Relaxed structures: Nb3Mo5

In Nb3Mo5, every Nb atom was replaced by V, Ta or W. Each began in the structure of Nb3Mo5, and the atoms and the lattice relaxed within its symmetry.

Nb3Mo5 (Im-3m), relaxed in LDA (GPAW):
{"group": "Im-3m", "cell": {"a": 6.304}, "sites": [["Mo", "2a", 0, 0, 0], ["Mo", "8c", 0.25, 0.25, 0.25], ["Nb", "6b", 0, 0, 0.5]]}

Nb3Mo5 (Im-3m), relaxed in mBEEF (VASP):
{"group": "Im-3m", "cell": {"a": 6.36}, "sites": [["Mo", "2a", 0, 0, 0], ["Mo", "8c", 0.25, 0.25, 0.25], ["Nb", "6b", 0, 0, 0.5]]}

V3Mo5 (Im-3m), relaxed in mBEEF (VASP):
{"group": "Im-3m", "cell": {"a": 6.144}, "sites": [["Mo", "2a", 0, 0, 0], ["Mo", "8c", 0.25, 0.25, 0.25], ["V", "6b", 0, 0, 0.5]]}

Ta3Mo5 (Im-3m), relaxed in mBEEF (VASP):
{"group": "Im-3m", "cell": {"a": 6.346}, "sites": [["Mo", "2a", 0, 0, 0], ["Mo", "8c", 0.25, 0.25, 0.25], ["Ta", "6b", 0, 0, 0.5]]}

W3Mo5 (Im-3m), relaxed in LDA (GPAW):
{"group": "Im-3m", "cell": {"a": 6.232}, "sites": [["Mo", "2a", 0, 0, 0], ["Mo", "8c", 0.25, 0.25, 0.25], ["W", "6b", 0, 0, 0.5]]}

W3Mo5 (Im-3m), relaxed in mBEEF (VASP):
{"group": "Im-3m", "cell": {"a": 6.268}, "sites": [["Mo", "2a", 0, 0, 0], ["Mo", "8c", 0.25, 0.25, 0.25], ["W", "6b", 0, 0, 0.5]]}

W3Mo5 (Im-3m), held on the lattice of Nb3Mo5, relaxed in r2SCAN (VASP):
{"group": "Im-3m", "cell": {"a": 6.405}, "sites": [["Mo", "2a", 0, 0, 0], ["Mo", "8c", 0.25, 0.25, 0.25], ["W", "6b", 0, 0, 0.5]]}

W3Mo5 (Im-3m), held on the lattice of Nb3Mo5, relaxed in PBEsol (VASP):
{"group": "Im-3m", "cell": {"a": 6.354}, "sites": [["Mo", "2a", 0, 0, 0], ["Mo", "8c", 0.25, 0.25, 0.25], ["W", "6b", 0, 0, 0.5]]}

W3Mo5 (Im-3m), held on the lattice of Nb3Mo5, relaxed in LDA (GPAW):
{"group": "Im-3m", "cell": {"a": 6.304}, "sites": [["Mo", "2a", 0, 0, 0], ["Mo", "8c", 0.25, 0.25, 0.25], ["W", "6b", 0, 0, 0.5]]}

W3Mo5 (Im-3m), held on the lattice of Nb3Mo5, relaxed in mBEEF (VASP):
{"group": "Im-3m", "cell": {"a": 6.36}, "sites": [["Mo", "2a", 0, 0, 0], ["Mo", "8c", 0.25, 0.25, 0.25], ["W", "6b", 0, 0, 0.5]]}
